Trigonal TiSnSeTe3 from first principles

TiSnSeTe3 was built from TiMoSeTe3 (P3m1; itself made from MoTe2 by substitution) by replacing Mo by Sn.

r2SCAN+rVV10: meta-GGA DFT (our DFT code), gave the structure
rVV10: plane-wave DFT (our DFT code), relaxed for itself
LDA: plane-wave DFT (GPAW), relaxed for itself

Computing times, on virtual CPUs of a shared AMD EPYC server
Method | k-points | One run
r2SCAN+rVV10 (our DFT code) | 11×11×3 | 71 s on 1 CPU
rVV10 (our DFT code) | 11×11×3 | 45 s on 1 CPU
LDA (GPAW) | 11×11×3 | not given
r2SCAN (our DFT code) | 11×11×3 | 38 s on 1 CPU
MS1 (VASP) | 11×11×3 | not given
HISS+SOC (our DFT code) | 6×6×2 | 4.1 min on 6 CPUs
HSE06 (VASP) | 6×6×2 | not given
PBEsol+DMFT (w2dynamics) | 10×10×2 | not given
One run is the wall time to compute the 6-atom cell from scratch, at fixed geometry with those k-points, plus any analysis of its bands, orbitals and charges, which differs between methods. DMFT's k-points and times are for primitive cells, which can have fewer atoms, and one run covers its bands and all the iterations of its loop.

A machine-learned potential finds that this structure, once disturbed, distorts and gains at least 89 meV per atom. The density of states is a broadened average over interpolated bands, and can be 20% or more from the value at the Fermi level itself.

data_TiSnSeTe3
_symmetry_space_group_name_H-M 'P3m1'
_symmetry_Int_Tables_number 156
_cell_length_a 3.809
_cell_length_b 3.809
_cell_length_c 13.413
_cell_angle_alpha 90
_cell_angle_beta 90
_cell_angle_gamma 120
loop_
_atom_site_label
_atom_site_fract_x
_atom_site_fract_y
_atom_site_fract_z
Ti1 0.3333 0.6667 0.256
Se1 0.3333 0.6667 0.6098
Sn1 0.6667 0.3333 0.734
Te1 0.6667 0.3333 0.1269
Te2 0.6667 0.3333 0.3847
Te3 0.3333 0.6667 0.8886

Property | r2SCAN+rVV10 | rVV10 | LDA
Formation energy (eV/atom) | −0.375 | −0.266 | −0.316
Volume per atom (Å³) | 28.08 | 28.98 | 25.47
Density of states at E_F (states/eV per atom) | 0.54 | 0.86 | 0.75
Highest phonon at Γ (cm⁻¹) | 261 | 231 | n/a

It has no band gap in r2SCAN+rVV10, and the states at the Fermi level are mainly Te p and Ti d. Dynamical mean-field theory (PBEsol+DMFT in w2dynamics; U = 3.7 eV and J = 0.57 eV on Ti d; a static U of 3 eV on Se p and 2 eV on Te p) describes the paramagnet at 600 K. Such results depend on U and J, and some true Mott insulators stay metals. The paramagnet is a Fermi liquid. It has a mass enhancement of 1.1 and no large unscreened d moment.

At 0 K, r2SCAN+rVV10 finds a vibration that is very soft or unstable.